Tetragonal Mn2CoNi9 from first principles

The starting structure is a calculated one from the Alexandria database (agm005865482).

VASP relaxed the cell in r2SCAN, with PBE PAW potentials (Mn_pv, Co, Ni), a 500 eV cutoff, Gaussian smearing of 0.1 eV. That geometry also served for AM05+SOC (VASP). A copy was also relaxed with PBEsol (VASP) and the machine-learned potential MACE-MPA-0.

Computing times, on virtual CPUs of a shared Intel Xeon server
Method | k-points | One run
r2SCAN (VASP) | 9×9×3 | not given
r2SCAN (GPAW) | 9×9×3 | 30 min on 8 CPUs
PBEsol (VASP) | 9×9×3 | not given
AM05+SOC (VASP) | 9×9×3 | not given
TM (VASP) | 9×9×3 | not given
MACE-MPA-0 | n/a | under 1 s on 1 CPU
PBEsol+DMFT (w2dynamics) | 10×10×4 | not given
One run is the wall time to compute the 12-atom cell from scratch, at fixed geometry with those k-points, plus any analysis of its bands, orbitals and charges, which differs between methods. DMFT's k-points and times are for primitive cells, which can have fewer atoms, and one run covers its bands and all the iterations of its loop.

r2SCAN tends to overstate a metal's moments. The formation energy's elemental references include antiferromagnetic fcc Mn. The density of states is a broadened average over interpolated bands, and can be 20% or more from the value at the Fermi level itself. The spins were started parallel, and another order may lie lower.

Tetragonal, P4/mmm (No. 123), with a = 3.530 Å, c = 10.620 Å
Mn 2g (0, 0, 0.3325)
Co 1a (0, 0, 0)
Ni 1c (1/2, 1/2, 0), 2e (0, 1/2, 1/2), 2h (1/2, 1/2, 0.3305), 4i (0, 1/2, 0.1610)

Property | r2SCAN | PBEsol | AM05+SOC | MACE-MPA-0
Formation energy (eV/atom) | −0.143 | −0.054 | n/a | −0.077
Spin moment per atom (μB) | 1.29 | 1.14 | 1.16 | n/a
Volume per atom (Å³) | 11.03 | 10.70 | n/a | 11.30
Bulk modulus (GPa) | n/a | n/a | n/a | 197
Density of states within 0.4 eV of E_F (states/eV per atom) | 0.74 | 1.15 | 1.18 | n/a

It has no band gap in r2SCAN, and the states at the Fermi level are mainly Ni d. Dynamical mean-field theory (PBEsol+DMFT in w2dynamics; U = 7.3 eV and J = 0.88 eV on Co d; U = 6 eV and J = 0.76 eV on Mn d; U = 8.5 eV and J = 0.93 eV on Ni d) describes the paramagnet at 600 K. Such results depend on U and J. The paramagnet is a metal whose carriers scatter off the localised d electrons of Mn, so no mass enhancement is given. It has unscreened d moments of up to 3.5 μB.

At 0 K, MACE-MPA-0 finds no imaginary vibration in a supercell of 48 atoms.